Relaxed structures: Fe13Ge3

In Fe13Ge3, one Ge atom in 6 was replaced by Zn or Bi. All runs used one cell of 32 atoms, in which the atoms and the lattice relaxed.

Fe13Ge3 (Pm-3m), spin-polarized, relaxed in r2SCAN+rVV10:
{"group": "Pm-3m", "cell": {"a": 5.744}, "sites": [["Fe", "1a", 0, 0, 0], ["Fe", "1b", 0.5, 0.5, 0.5], ["Fe", "3c", 0, 0.5, 0.5], ["Fe", "8g", 0.2541, 0.2541, 0.2541], ["Ge", "3d", 0, 0, 0.5]]}

Zn substituting for Ge in Fe13Ge3 (Pm-3m), 1 in 6, spin-polarized, relaxed in r2SCAN:
{"group": "I4/mmm", "cell": {"a": 8.105, "c": 11.713}, "sites": [["Fe", "4c", 0, 0.5, 0], ["Fe", "4d", 0, 0.5, 0.25], ["Fe", "4e", 0, 0, 0.2505], ["Fe", "8h", 0.2498, 0.2498, 0], ["Fe", "16n", 0, 0.254, 0.1225], ["Fe", "16n", 0, 0.2551, 0.3772], ["Ge", "2b", 0, 0, 0.5], ["Ge", "8f", 0.25, 0.25, 0.25], ["Zn", "2a", 0, 0, 0]]}

Zn substituting for Ge in Fe13Ge3 (Pm-3m), 1 in 6, spin-polarized, relaxed in PBEsol:
{"group": "I4/mmm", "cell": {"a": 7.982, "c": 11.237}, "sites": [["Fe", "4c", 0, 0.5, 0], ["Fe", "4d", 0, 0.5, 0.25], ["Fe", "4e", 0, 0, 0.251], ["Fe", "8h", 0.2488, 0.2488, 0.5], ["Fe", "16n", 0, 0.2528, 0.1238], ["Fe", "16n", 0, 0.2541, 0.3763], ["Ge", "2a", 0, 0, 0], ["Ge", "8f", 0.25, 0.25, 0.25], ["Zn", "2b", 0, 0, 0.5]]}

Zn substituting for Ge in Fe13Ge3 (Pm-3m), 1 in 6, spin-polarized, relaxed in r2SCAN+rVV10:
{"group": "I4/mmm", "cell": {"a": 8.083, "c": 11.637}, "sites": [["Fe", "4c", 0, 0.5, 0], ["Fe", "4d", 0, 0.5, 0.25], ["Fe", "4e", 0, 0, 0.2505], ["Fe", "8h", 0.2498, 0.2498, 0], ["Fe", "16n", 0, 0.2539, 0.1226], ["Fe", "16n", 0, 0.2549, 0.3771], ["Ge", "2b", 0, 0, 0.5], ["Ge", "8f", 0.25, 0.25, 0.25], ["Zn", "2a", 0, 0, 0]]}

Bi substituting for Ge in Fe13Ge3 (Pm-3m), 1 in 6, spin-polarized, relaxed in r2SCAN:
{"group": "I4/mmm", "cell": {"a": 8.237, "c": 11.658}, "sites": [["Bi", "2a", 0, 0, 0], ["Fe", "4c", 0, 0.5, 0], ["Fe", "4d", 0, 0.5, 0.25], ["Fe", "4e", 0, 0, 0.2525], ["Fe", "8h", 0.2476, 0.2476, 0.5], ["Fe", "16n", 0, 0.2533, 0.3773], ["Fe", "16n", 0, 0.2647, 0.1271], ["Ge", "2b", 0, 0, 0.5], ["Ge", "8f", 0.25, 0.25, 0.25]]}

Bi substituting for Ge in Fe13Ge3 (Pm-3m), 1 in 6, spin-polarized, relaxed in PBEsol:
{"group": "I4/mmm", "cell": {"a": 8.056, "c": 11.319}, "sites": [["Bi", "2b", 0, 0, 0.5], ["Fe", "4c", 0, 0.5, 0], ["Fe", "4d", 0, 0.5, 0.25], ["Fe", "4e", 0, 0, 0.2456], ["Fe", "8h", 0.2476, 0.2476, 0], ["Fe", "16n", 0, 0.2513, 0.123], ["Fe", "16n", 0, 0.2624, 0.3711], ["Ge", "2a", 0, 0, 0], ["Ge", "8f", 0.25, 0.25, 0.25]]}

Bi substituting for Ge in Fe13Ge3 (Pm-3m), 1 in 6, spin-polarized, relaxed in r2SCAN+rVV10:
{"group": "I4/mmm", "cell": {"a": 8.217, "c": 11.554}, "sites": [["Bi", "2b", 0, 0, 0.5], ["Fe", "4c", 0, 0.5, 0], ["Fe", "4d", 0, 0.5, 0.25], ["Fe", "4e", 0, 0, 0.2473], ["Fe", "8h", 0.2478, 0.2478, 0], ["Fe", "16n", 0, 0.2531, 0.1227], ["Fe", "16n", 0, 0.2642, 0.3727], ["Ge", "2a", 0, 0, 0], ["Ge", "8f", 0.25, 0.25, 0.25]]}
